Relaxed structures: InBr

The amount of S in InBr was varied, by putting it in place of one Br atom in cells of 24, 16 and 8 atoms. In each cell the atoms and the lattice relaxed.

InBr (Cmcm), relaxed in LDA (Quantum ESPRESSO):
{"group": "Cmcm", "cell": {"a": 4.39, "b": 11.791, "c": 4.404}, "sites": [["Br", "4c", 0, 0.1486, 0.25], ["In", "4c", 0, 0.3984, 0.25]]}

S substituting for Br in InBr (Cmcm), 8.33% S, relaxed in rev-vdW-DF2 (VASP):
{"group": "Amm2", "cell": {"a": 8.648, "b": 13.852, "c": 12.229}, "sites": [["Br", "2a", 0, 0, 0.1839], ["Br", "4c", 0.2545, 0, 0.4809], ["Br", "4d", 0, 0.1672, 0.6849], ["Br", "4e", 0.5, 0.1697, 0.6855], ["Br", "8f", 0.2477, 0.1667, 0.979], ["In", "2a", 0, 0, 0.9344], ["In", "2b", 0.5, 0, 0.959], ["In", "4c", 0.2522, 0, 0.7302], ["In", "4d", 0, 0.1695, 0.4362], ["In", "4e", 0.5, 0.1681, 0.4426], ["In", "8f", 0.2702, 0.1488, 0.226], ["S", "2b", 0.5, 0, 0.182]]}

S substituting for Br in InBr (Cmcm), 12.5% S, relaxed in rev-vdW-DF2 (VASP):
16
Lattice="2.3147 -6.108 4.2196 2.3147 6.108 4.2196 -9.3103 0 0.0255" pbc="T T T"
In -6.986 -1.441 1.076
In -2.331 -1.178 1.063
Br -4.658 -1.825 3.21
Br -0.013 -1.793 3.182
Br -6.999 4.283 3.16
Br -2.333 4.315 3.163
In -6.708 1.247 3.297
In -2.586 1.334 3.396
Br -2.327 -4.305 5.261
Br 2.295 -4.305 5.304
In -2.312 -1.35 5.273
In 2.279 -1.35 5.292
S -4.671 1.931 5.295
Br -0.016 1.853 5.282
In 2.554 1.334 7.169
In -2.635 1.247 7.293

S substituting for Br in InBr (Cmcm), 25% S, relaxed in rev-vdW-DF2 (VASP):
8
Lattice="5.3482 -0.0071 4.1296 -5.3482 0.0071 4.1296 2.6562 -5.4414 0" pbc="T T T"
S 2.841 -3.817 1.032
In 4.416 -4.621 3.014
Br 0.047 -1.76 3.071
In -0.932 -4.614 3.18
Br 2.63 -3.723 5.162
In -2.057 -1.118 5.162
In 3.633 -0.353 5.162
Br 0.047 -1.76 7.253

S substituting for Br in InBr (Cmcm), 25% S, relaxed in LDA (Quantum ESPRESSO):
8
Lattice="5.2365 0.0109 4.0286 -5.2365 -0.0109 4.0286 2.5828 -5.1961 0" pbc="T T T"
S 2.759 -3.619 1.007
In 4.302 -4.453 2.925
Br 0.034 -1.693 3
In -0.934 -4.464 3.117
Br 2.574 -3.545 5.036
In -1.964 -1.013 5.036
In 3.526 -0.305 5.036
Br 0.034 -1.693 7.071
